Relaxed structures: CaTiO3

One point defect at a time was put into CaTiO3: O vacancy (3-fold site); O vacancy (4-fold site); Ti vacancy. The perfect cell has 40 atoms. Its lattice was held, and the atoms relaxed.

CaTiO3 (Imma), relaxed in r2SCAN:
{"group": "Imma", "cell": {"a": 5.422, "b": 7.601, "c": 5.431}, "sites": [["Ca", "4e", 0, 0.25, 0.5119], ["O", "4e", 0, 0.25, 0.0841], ["O", "8g", 0.25, 0.0456, 0.75], ["Ti", "4a", 0, 0, 0]]}

CaTiO3 (Imma), relaxed in r2SCAN+D3(BJ)-ATM:
{"group": "Imma", "cell": {"a": 5.408, "b": 7.582, "c": 5.421}, "sites": [["Ca", "4e", 0, 0.25, 0.5118], ["O", "4e", 0, 0.25, 0.0846], ["O", "8g", 0.25, 0.0459, 0.75], ["Ti", "4a", 0, 0, 0]]}

A neutral O vacancy (3-fold site) in CaTiO3 (Imma), 40-atom cell, spin-polarized, relaxed in r2SCAN:
{"group": "Fmm2", "cell": {"a": 10.844, "b": 15.203, "c": 10.862}, "sites": [["Ca", "4a", 0, 0, 0.3679], ["Ca", "4a", 0, 0, 0.8681], ["Ca", "8b", 0.25, 0.25, 0.1181], ["Ca", "8c", 0, 0.2463, 0.3838], ["Ca", "8d", 0.2444, 0, 0.1306], ["O", "4a", 0, 0, 0.0817], ["O", "8b", 0.25, 0.25, 0.3332], ["O", "8c", 0, 0.2499, 0.6699], ["O", "8d", 0.2469, 0, 0.9172], ["O", "16e", 0.1233, 0.142, 0.5011], ["O", "16e", 0.1242, 0.0986, 0.747], ["O", "16e", 0.1246, 0.1496, 0.9997], ["O", "16e", 0.1246, 0.1021, 0.2499], ["Ti", "8c", 0, 0.1231, 0.1232], ["Ti", "8c", 0, 0.1322, 0.6304], ["Ti", "16e", 0.2495, 0.1241, 0.8742]]}

A neutral O vacancy (3-fold site) in CaTiO3 (Imma), 40-atom cell, spin-polarized, relaxed in PBEsol:
{"group": "Fmm2", "cell": {"a": 10.808, "b": 15.141, "c": 10.823}, "sites": [["Ca", "4a", 0, 0, 0.3658], ["Ca", "4a", 0, 0, 0.8674], ["Ca", "8b", 0.25, 0.25, 0.1174], ["Ca", "8c", 0, 0.2461, 0.3847], ["Ca", "8d", 0.2441, 0, 0.131], ["O", "4a", 0, 0, 0.0806], ["O", "8b", 0.25, 0.25, 0.3323], ["O", "8c", 0, 0.2499, 0.1717], ["O", "8d", 0.2469, 0, 0.9184], ["O", "16e", 0.1231, 0.1423, 0.5014], ["O", "16e", 0.1241, 0.0979, 0.7468], ["O", "16e", 0.1246, 0.1504, 0.9997], ["O", "16e", 0.1246, 0.1015, 0.2498], ["Ti", "8c", 0, 0.123, 0.1227], ["Ti", "8c", 0, 0.1333, 0.6308], ["Ti", "16e", 0.2494, 0.1241, 0.8739]]}

A neutral O vacancy (3-fold site) in CaTiO3 (Imma), 40-atom cell, spin-polarized, relaxed in r2SCAN+D3(BJ)-ATM:
{"group": "Fmm2", "cell": {"a": 10.817, "b": 15.164, "c": 10.842}, "sites": [["Ca", "4a", 0, 0, 0.3686], ["Ca", "4a", 0, 0, 0.8683], ["Ca", "8b", 0.25, 0.25, 0.1181], ["Ca", "8c", 0, 0.2461, 0.3837], ["Ca", "8d", 0.2444, 0, 0.1305], ["O", "4a", 0, 0, 0.0815], ["O", "8b", 0.25, 0.25, 0.333], ["O", "8c", 0, 0.2498, 0.6701], ["O", "8d", 0.2467, 0, 0.9174], ["O", "16e", 0.1234, 0.1418, 0.5011], ["O", "16e", 0.1243, 0.0984, 0.747], ["O", "16e", 0.1246, 0.1498, 0.9996], ["O", "16e", 0.1246, 0.102, 0.25], ["Ti", "8c", 0, 0.1232, 0.1233], ["Ti", "8c", 0, 0.1319, 0.6304], ["Ti", "16e", 0.2494, 0.1241, 0.8742]]}

A neutral O vacancy (4-fold site) in CaTiO3 (Imma), 40-atom cell, spin-polarized, relaxed in r2SCAN:
39
Lattice="-5.4222 0 5.4312 -5.4222 0 -5.4312 -5.4222 -7.6013 0" pbc="T T T"
O -6.869 -3.452 -4.106
O -6.772 -0.326 -4.066
O -8.218 -5.675 -3.214
Ca -5.378 -1.863 -2.785
Ti -8.141 -7.563 -2.726
Ti -8.087 -3.824 -2.667
Ca -10.876 -5.731 -2.625
O -8.24 -1.951 -2.315
O -12.2 -7.363 -1.358
O -9.489 -7.276 -1.362
O -6.778 -7.215 -1.358
O -12.2 -4.166 -1.358
O -6.778 -4.21 -1.358
O -9.522 -4.139 -1.398
O -5.315 -1.951 -0.401
O -10.879 -1.89 -0.434
Ca -13.524 -5.731 -0.09
Ti -5.414 -7.563 0.011
Ca -8.221 -5.725 -0.038
Ti -10.863 -3.786 -0.016
Ti -5.468 -3.824 -0.048
Ca -2.657 -1.813 0.009
Ti -5.421 -0.008 0.012
Ca -8.177 -1.863 0.07
O -10.843 -5.71 0.435
O -5.338 -5.675 0.499
O -9.489 -3.471 1.358
O -6.687 -3.452 1.391
O -9.489 -0.366 1.358
O -6.783 -0.326 1.351
O -4.067 -0.324 1.358
O -8.135 -5.71 2.281
Ti -8.114 -3.786 2.732
Ca -5.477 -1.813 2.707
Ti -2.712 -0.008 2.703
Ca -10.757 -5.725 2.754
O -8.099 -1.89 3.15
O -9.489 -7.276 4.077
O -9.456 -4.139 4.114

A neutral O vacancy (4-fold site) in CaTiO3 (Imma), 40-atom cell, spin-polarized, relaxed in PBEsol:
39
Lattice="-5.4039 0 5.4113 -5.4039 0 -5.4113 -5.4039 -7.5703 0" pbc="T T T"
O -6.849 -3.436 -4.09
O -6.748 -0.326 -4.05
O -8.202 -5.653 -3.212
Ca -5.36 -1.852 -2.784
Ti -8.113 -7.525 -2.719
Ca -10.832 -5.703 -2.612
Ti -8.052 -3.807 -2.649
O -8.197 -1.944 -2.291
O -12.159 -7.313 -1.353
O -9.457 -7.244 -1.357
O -6.755 -7.179 -1.353
O -12.159 -4.166 -1.353
O -6.755 -4.229 -1.353
O -9.487 -4.124 -1.393
O -10.854 -1.883 -0.44
O -5.312 -1.944 -0.415
Ca -13.486 -5.703 -0.094
Ti -5.458 -3.807 -0.056
Ti -5.397 -7.525 0.013
Ca -8.206 -5.702 -0.041
Ti -10.827 -3.768 -0.017
Ca -2.635 -1.797 0.009
Ti -5.403 -0.007 0.01
Ca -8.15 -1.852 0.078
O -10.79 -5.687 0.444
O -5.307 -5.653 0.506
O -6.762 -0.326 1.344
O -9.457 -3.445 1.353
O -6.661 -3.436 1.384
O -9.457 -0.382 1.353
O -4.053 -0.347 1.353
O -8.124 -5.687 2.262
Ca -10.708 -5.702 2.747
Ti -8.086 -3.768 2.722
Ca -5.471 -1.797 2.697
Ti -2.703 -0.007 2.695
O -8.059 -1.883 3.145
O -9.457 -7.244 4.062
O -9.426 -4.124 4.099

A neutral O vacancy (4-fold site) in CaTiO3 (Imma), 40-atom cell, spin-polarized, relaxed in r2SCAN+D3(BJ)-ATM:
39
Lattice="-5.4084 0 5.4212 -5.4084 0 -5.4212 -5.4084 -7.582 0" pbc="T T T"
O -6.851 -3.439 -4.099
O -6.755 -0.328 -4.059
O -8.197 -5.66 -3.213
Ca -5.366 -1.861 -2.777
Ti -8.12 -7.547 -2.721
Ti -8.071 -3.816 -2.665
Ca -10.85 -5.719 -2.62
O -8.226 -1.944 -2.31
O -12.169 -7.347 -1.355
O -9.465 -7.253 -1.359
O -6.761 -7.192 -1.355
O -12.169 -4.156 -1.355
O -6.761 -4.194 -1.355
O -9.498 -4.132 -1.396
O -10.849 -1.884 -0.437
O -5.295 -1.944 -0.4
Ca -13.488 -5.719 -0.091
Ti -5.401 -7.547 0.01
Ca -8.197 -5.709 -0.038
Ti -10.837 -3.777 -0.015
Ti -5.45 -3.816 -0.045
Ca -2.655 -1.811 0.011
Ti -5.407 -0.009 0.012
Ca -8.155 -1.861 0.067
O -10.82 -5.694 0.437
O -5.324 -5.66 0.502
O -6.766 -0.328 1.349
O -9.465 -3.461 1.355
O -6.67 -3.439 1.388
O -9.465 -0.367 1.355
O -4.056 -0.321 1.355
O -8.11 -5.694 2.274
Ca -10.733 -5.709 2.749
Ti -8.093 -3.777 2.725
Ca -5.457 -1.811 2.7
Ti -2.706 -0.009 2.698
O -8.08 -1.884 3.148
O -9.465 -7.253 4.069
O -9.431 -4.132 4.106

A neutral Ti vacancy in CaTiO3 (Imma), 40-atom cell, spin-polarized, relaxed in r2SCAN:
{"group": "C2/m", "cell": {"a": 10.862, "b": 10.844, "c": 9.342, "beta": 125.55}, "sites": [["Ca", "4i", 0.1134, 0.5, 0.257], ["Ca", "4i", 0.1267, 0, 0.263], ["Ca", "8j", 0.1172, 0.2716, 0.7377], ["O", "4i", 0.1729, 0, 0.7452], ["O", "4i", 0.1819, 0.5, 0.7668], ["O", "8j", 0.0967, 0.1266, 0.4502], ["O", "8j", 0.1008, 0.376, 0.9532], ["O", "8j", 0.1042, 0.1246, 0.9546], ["O", "8j", 0.1123, 0.374, 0.4611], ["O", "8j", 0.1645, 0.2513, 0.2479], ["Ti", "2c", 0, 0, 0.5], ["Ti", "4f", 0.25, 0.25, 0.5], ["Ti", "4g", 0, 0.2477, 0], ["Ti", "4i", 0.2484, 0, 0.9798]]}

A neutral Ti vacancy in CaTiO3 (Imma), 40-atom cell, spin-polarized, relaxed in PBEsol:
{"group": "C2/m", "cell": {"a": 10.823, "b": 10.808, "c": 9.305, "beta": 125.56}, "sites": [["Ca", "4i", 0.1128, 0.5, 0.2562], ["Ca", "4i", 0.1312, 0, 0.2638], ["Ca", "8j", 0.1161, 0.2753, 0.7363], ["O", "4i", 0.173, 0, 0.7447], ["O", "4i", 0.1817, 0.5, 0.7712], ["O", "8j", 0.097, 0.1268, 0.4501], ["O", "8j", 0.1004, 0.3758, 0.9536], ["O", "8j", 0.1011, 0.1257, 0.9497], ["O", "8j", 0.1133, 0.3747, 0.4621], ["O", "8j", 0.1661, 0.2506, 0.248], ["Ti", "2c", 0, 0, 0.5], ["Ti", "4f", 0.25, 0.25, 0.5], ["Ti", "4g", 0, 0.2495, 0], ["Ti", "4i", 0.2466, 0, 0.9837]]}

A neutral Ti vacancy in CaTiO3 (Imma), 40-atom cell, spin-polarized, relaxed in r2SCAN+D3(BJ)-ATM:
{"group": "C2/m", "cell": {"a": 10.842, "b": 10.817, "c": 9.321, "beta": 125.56}, "sites": [["Ca", "4i", 0.1133, 0.5, 0.2571], ["Ca", "4i", 0.1271, 0, 0.2629], ["Ca", "8j", 0.1171, 0.2715, 0.7375], ["O", "4i", 0.1733, 0, 0.7452], ["O", "4i", 0.1812, 0.5, 0.766], ["O", "8j", 0.0964, 0.1267, 0.4497], ["O", "8j", 0.1007, 0.3759, 0.953], ["O", "8j", 0.1041, 0.1246, 0.9545], ["O", "8j", 0.1124, 0.3744, 0.4619], ["O", "8j", 0.1647, 0.2518, 0.248], ["Ti", "2c", 0, 0, 0.5], ["Ti", "4f", 0.25, 0.25, 0.5], ["Ti", "4g", 0, 0.2479, 0], ["Ti", "4i", 0.2482, 0, 0.9799]]}
